Relaxed structures: Ta3NbC4

One point defect at a time was put into Ta3NbC4: Ta vacancy (site 1 of 2); Nb-on-Ta antisite (site 1 of 2). The perfect cell has 32 atoms. Its lattice was held, and the atoms relaxed.

A neutral Ta vacancy (site 1 of 2) in Ta3NbC4 (Cmmm), 32-atom cell, relaxed in r2SCAN:
{"group": "C2/m", "cell": {"a": 10.936, "b": 12.641, "c": 6.323, "beta": 125.32}, "sites": [["C", "4i", 0.2483, 0, 0.7457], ["C", "4i", 0.25, 0.5, 0.7476], ["C", "8j", 0.0009, 0.3715, 0.2568], ["C", "8j", 0.0013, 0.1239, 0.2497], ["C", "8j", 0.2491, 0.2496, 0.7463], ["Nb", "8j", 0.2408, 0.3776, 0.9952], ["Ta", "2a", 0, 0, 0], ["Ta", "2c", 0, 0, 0.5], ["Ta", "2d", 0, 0.5, 0.5], ["Ta", "4g", 0, 0.2514, 0], ["Ta", "4h", 0, 0.2423, 0.5], ["Ta", "8j", 0.2407, 0.3775, 0.486]]}

A neutral Ta vacancy (site 1 of 2) in Ta3NbC4 (Cmmm), 32-atom cell, relaxed in PBEsol:
{"group": "C2/m", "cell": {"a": 10.877, "b": 12.57, "c": 6.288, "beta": 125.32}, "sites": [["C", "4i", 0.2494, 0, 0.7476], ["C", "4i", 0.25, 0, 0.2518], ["C", "8j", 0.0006, 0.3725, 0.255], ["C", "8j", 0.0011, 0.1241, 0.2498], ["C", "8j", 0.2491, 0.2497, 0.7469], ["Nb", "8j", 0.2426, 0.3773, 0.9965], ["Ta", "2a", 0, 0, 0], ["Ta", "2c", 0, 0, 0.5], ["Ta", "2d", 0, 0.5, 0.5], ["Ta", "4g", 0, 0.2515, 0], ["Ta", "4h", 0, 0.2438, 0.5], ["Ta", "8j", 0.2423, 0.3773, 0.488]]}

A neutral Nb-on-Ta antisite (site 1 of 2) in Ta3NbC4 (Cmmm), 32-atom cell, relaxed in r2SCAN:
{"group": "C2/m", "cell": {"a": 10.936, "b": 12.641, "c": 6.323, "beta": 125.32}, "sites": [["C", "4i", 0.2482, 0, 0.7449], ["C", "4i", 0.2499, 0.5, 0.7468], ["C", "8j", 0.0016, 0.1249, 0.2513], ["C", "8j", 0.0016, 0.374, 0.2536], ["C", "8j", 0.2499, 0.25, 0.253], ["Nb", "2b", 0, 0.5, 0], ["Nb", "8j", 0.249, 0.3753, 0.9995], ["Ta", "2a", 0, 0, 0], ["Ta", "2c", 0, 0, 0.5], ["Ta", "2d", 0, 0.5, 0.5], ["Ta", "4g", 0, 0.2504, 0], ["Ta", "4h", 0, 0.2492, 0.5], ["Ta", "8j", 0.249, 0.3752, 0.4987]]}

A neutral Nb-on-Ta antisite (site 1 of 2) in Ta3NbC4 (Cmmm), 32-atom cell, relaxed in PBEsol:
{"group": "C2/m", "cell": {"a": 10.877, "b": 12.57, "c": 6.288, "beta": 125.32}, "sites": [["C", "4i", 0.2486, 0, 0.7461], ["C", "4i", 0.2499, 0.5, 0.7475], ["C", "8j", 0.0012, 0.125, 0.251], ["C", "8j", 0.0013, 0.3743, 0.2527], ["C", "8j", 0.2499, 0.25, 0.2523], ["Nb", "2b", 0, 0.5, 0], ["Nb", "8j", 0.2492, 0.3753, 0.9996], ["Ta", "2a", 0, 0, 0], ["Ta", "2c", 0, 0, 0.5], ["Ta", "2d", 0, 0.5, 0.5], ["Ta", "4g", 0, 0.2503, 0], ["Ta", "4h", 0, 0.2494, 0.5], ["Ta", "8j", 0.2492, 0.3752, 0.499]]}
